Sn2Pb2Se3Te (Pmmm)

This crystal was built from Sn2Ge2Se3Te (Pmmm; itself made from GeSe by substitution) by replacing Ge by Pb.

Method
We optimised the atoms and lattice with plane-wave PBE in VASP, keeping the symmetry. For comparison we relaxed it with the machine-learned potential PET-OMat-S.

Computing times, on virtual CPUs of a shared server
Method | k-points | One run
PBE (VASP) | 9×7×5 | 5.5 min on 2 CPUs
PET-OMat-S | n/a | under 1 s on 1 CPU
One run is the wall time to compute the 8-atom cell from scratch, at fixed geometry with those k-points, plus any analysis of its bands, orbitals and charges, which differs between methods.

Structure
The crystal is orthorhombic, Pmmm (No. 47), with a = 4.398 Å, b = 6.261 Å, c = 8.800 Å. Its sites are Pb 1a (0, 0, 0), 1c (0, 0, 1/2); Se 1e (0, 1/2, 0), 2s (1/2, 0, 0.249); Sn 2t (1/2, 1/2, 0.238); Te 1g (0, 1/2, 1/2). Sn has 4 Se at 3.03 to 3.13 and 2 Te at 3.19 Å.

Properties
Property | Method and value
Formation energy (eV/atom) | PBE gives −0.448, PET-OMat-S gives −0.451
Volume per atom (Å³) | PBE gives 30.29, PET-OMat-S gives 30.28

It has no band gap in PBE.

Stability
At 0 K, PET-OMat-S finds it unstable, with imaginary vibration at the zone centre (down to 74i cm⁻¹).